Relaxed structures: MoC

In MoC, a fraction x of the Mo atoms was replaced by Nb. Every composition used one cell of 12 atoms with 6 of these sites, and the atoms and the lattice relaxed.

MoC (P-6m2), relaxed in WC (Quantum ESPRESSO):
{"group": "P-6m2", "cell": {"a": 2.897, "c": 2.811}, "sites": [["C", "1d", "1/3", "2/3", 0.5], ["Mo", "1a", 0, 0, 0]]}

MoC (P-6m2), relaxed in r2SCAN+rVV10 (our DFT code):
{"group": "P-6m2", "cell": {"a": 2.905, "c": 2.815}, "sites": [["C", "1d", "1/3", "2/3", 0.5], ["Mo", "1a", 0, 0, 0]]}

NbMo2C3 (P-62c), relaxed in PBEsol (our DFT code):
{"group": "P-62c", "cell": {"a": 5.077, "c": 5.657}, "sites": [["C", "6g", 0, 0.3283, 0], ["Mo", "2b", 0, 0, 0.25], ["Mo", "2d", "1/3", "2/3", 0.75], ["Nb", "2c", "1/3", "2/3", 0.25]]}

NbMo2C3 (P-62c), relaxed in OFR2 (VASP):
{"group": "P-62c", "cell": {"a": 5.105, "c": 5.684}, "sites": [["C", "6g", 0, 0.3286, 0], ["Mo", "2b", 0, 0, 0.25], ["Mo", "2d", "1/3", "2/3", 0.75], ["Nb", "2c", "1/3", "2/3", 0.25]]}

NbMo2C3 (P-62c), relaxed in HSE06 (our DFT code):
{"group": "P-62c", "cell": {"a": 5.082, "c": 5.639}, "sites": [["C", "6g", 0, 0.3279, 0], ["Mo", "2b", 0, 0, 0.25], ["Mo", "2d", "1/3", "2/3", 0.75], ["Nb", "2c", "1/3", "2/3", 0.25]]}

NbMoC2 (P-62m), relaxed in PBEsol (our DFT code):
{"group": "P-62m", "cell": {"a": 5.117, "c": 5.672}, "sites": [["C", "6i", 0, 0.334, 0.2463], ["Mo", "1b", 0, 0, 0.5], ["Mo", "2c", "1/3", "2/3", 0], ["Nb", "1a", 0, 0, 0], ["Nb", "2d", "1/3", "2/3", 0.5]]}

NbMoC2 (P-62m), relaxed in WC (Quantum ESPRESSO):
{"group": "P-62m", "cell": {"a": 5.128, "c": 5.682}, "sites": [["C", "6i", 0, 0.334, 0.2463], ["Mo", "1b", 0, 0, 0.5], ["Mo", "2c", "1/3", "2/3", 0], ["Nb", "1a", 0, 0, 0], ["Nb", "2d", "1/3", "2/3", 0.5]]}

NbMoC2 (P-62m), relaxed in OFR2 (VASP):
{"group": "P-62m", "cell": {"a": 5.146, "c": 5.696}, "sites": [["C", "6i", 0, 0.334, 0.2463], ["Mo", "1b", 0, 0, 0.5], ["Mo", "2c", "1/3", "2/3", 0], ["Nb", "1a", 0, 0, 0], ["Nb", "2d", "1/3", "2/3", 0.5]]}

NbMoC2 (P-62m), relaxed in r2SCAN+rVV10 (our DFT code):
{"group": "P-62m", "cell": {"a": 5.149, "c": 5.688}, "sites": [["C", "6i", 0, 0.3341, 0.2463], ["Mo", "1b", 0, 0, 0.5], ["Mo", "2c", "1/3", "2/3", 0], ["Nb", "1a", 0, 0, 0], ["Nb", "2d", "1/3", "2/3", 0.5]]}

NbMoC2 (P-62m), relaxed in HSE06 (our DFT code):
{"group": "P-62m", "cell": {"a": 5.125, "c": 5.655}, "sites": [["C", "6i", 0, 0.334, 0.2462], ["Mo", "1b", 0, 0, 0.5], ["Mo", "2c", "1/3", "2/3", 0], ["Nb", "1a", 0, 0, 0], ["Nb", "2d", "1/3", "2/3", 0.5]]}

Nb5MoC6 (P-62m), relaxed in PBEsol (our DFT code):
{"group": "P-62m", "cell": {"a": 5.204, "c": 5.697}, "sites": [["C", "6i", 0, 0.3278, 0.2464], ["Mo", "1a", 0, 0, 0], ["Nb", "1b", 0, 0, 0.5], ["Nb", "2c", "1/3", "2/3", 0], ["Nb", "2d", "1/3", "2/3", 0.5]]}

Nb5MoC6 (P-62m), relaxed in OFR2 (VASP):
{"group": "P-62m", "cell": {"a": 5.233, "c": 5.716}, "sites": [["C", "6i", 0, 0.3282, 0.2466], ["Mo", "1a", 0, 0, 0], ["Nb", "1b", 0, 0, 0.5], ["Nb", "2c", "1/3", "2/3", 0], ["Nb", "2d", "1/3", "2/3", 0.5]]}

Nb5MoC6 (P-62m), relaxed in HSE06 (our DFT code):
{"group": "P-62m", "cell": {"a": 5.22, "c": 5.677}, "sites": [["C", "6i", 0, 0.3277, 0.2465], ["Mo", "1a", 0, 0, 0], ["Nb", "1b", 0, 0, 0.5], ["Nb", "2c", "1/3", "2/3", 0], ["Nb", "2d", "1/3", "2/3", 0.5]]}

NbC (P-6m2), relaxed in r2SCAN (our DFT code):
{"group": "P-6m2", "cell": {"a": 3.059, "c": 2.863}, "sites": [["C", "1d", "1/3", "2/3", 0.5], ["Nb", "1a", 0, 0, 0]]}

NbC (P-6m2), relaxed in WC (Quantum ESPRESSO):
{"group": "P-6m2", "cell": {"a": 3.035, "c": 2.862}, "sites": [["C", "1d", "1/3", "2/3", 0.5], ["Nb", "1a", 0, 0, 0]]}

NbC (P-6m2), relaxed in OFR2 (VASP):
{"group": "P-6m2", "cell": {"a": 3.046, "c": 2.865}, "sites": [["C", "1d", "1/3", "2/3", 0.5], ["Nb", "1a", 0, 0, 0]]}

NbC (P-6m2), relaxed in r2SCAN+rVV10 (our DFT code):
{"group": "P-6m2", "cell": {"a": 3.053, "c": 2.861}, "sites": [["C", "1d", "1/3", "2/3", 0.5], ["Nb", "1a", 0, 0, 0]]}

NbC (P-6m2), relaxed in HSE06 (our DFT code):
{"group": "P-6m2", "cell": {"a": 3.043, "c": 2.844}, "sites": [["C", "1d", "1/3", "2/3", 0.5], ["Nb", "1a", 0, 0, 0]]}
